Relaxed structures: HfTiN2

The Ti and Hf atoms of HfTiN2 were arranged in different patterns on the sites that they share. All patterns used one cell of 12 atoms with 6 of these sites, and the atoms and the lattice relaxed.

HfTiN2 (Cm), relaxed in PBEsol (VASP):
{"group": "Cm", "cell": {"a": 10.241, "b": 3.092, "c": 8.731, "beta": 115.22}, "sites": [["Hf", "2a", 0.1564, 0.5, 0.8193], ["Hf", "2a", 0.1608, 0.5, 0.3314], ["Hf", "2a", 0.3276, 0, 0.159], ["N", "2a", 0.1556, 0.5, 0.0732], ["N", "2a", 0.1603, 0.5, 0.5762], ["N", "2a", 0.3277, 0, 0.9058], ["N", "2a", 0.3303, 0, 0.4146], ["N", "2a", 0.4885, 0.5, 0.7396], ["N", "2a", 0.4937, 0.5, 0.2432], ["Ti", "2a", 0.3317, 0, 0.662], ["Ti", "2a", 0.489, 0.5, 0.4966], ["Ti", "2a", 0.4903, 0.5, 0.984]]}

HfTiN2 (C2/m), R-3m order, relaxed in r2SCAN (VASP):
{"group": "C2/m", "cell": {"a": 5.402, "b": 3.114, "c": 5.348, "beta": 109.66}, "sites": [["Hf", "2a", 0, 0, 0], ["N", "4i", 0.248, 0, 0.7443], ["Ti", "2d", 0, 0.5, 0.5]]}

HfTiN2 (C2/m), R-3m order, relaxed in PBEsol (VASP):
{"group": "C2/m", "cell": {"a": 5.365, "b": 3.093, "c": 5.312, "beta": 109.64}, "sites": [["Hf", "2a", 0, 0, 0], ["N", "4i", 0.2471, 0, 0.7413], ["Ti", "2d", 0, 0.5, 0.5]]}
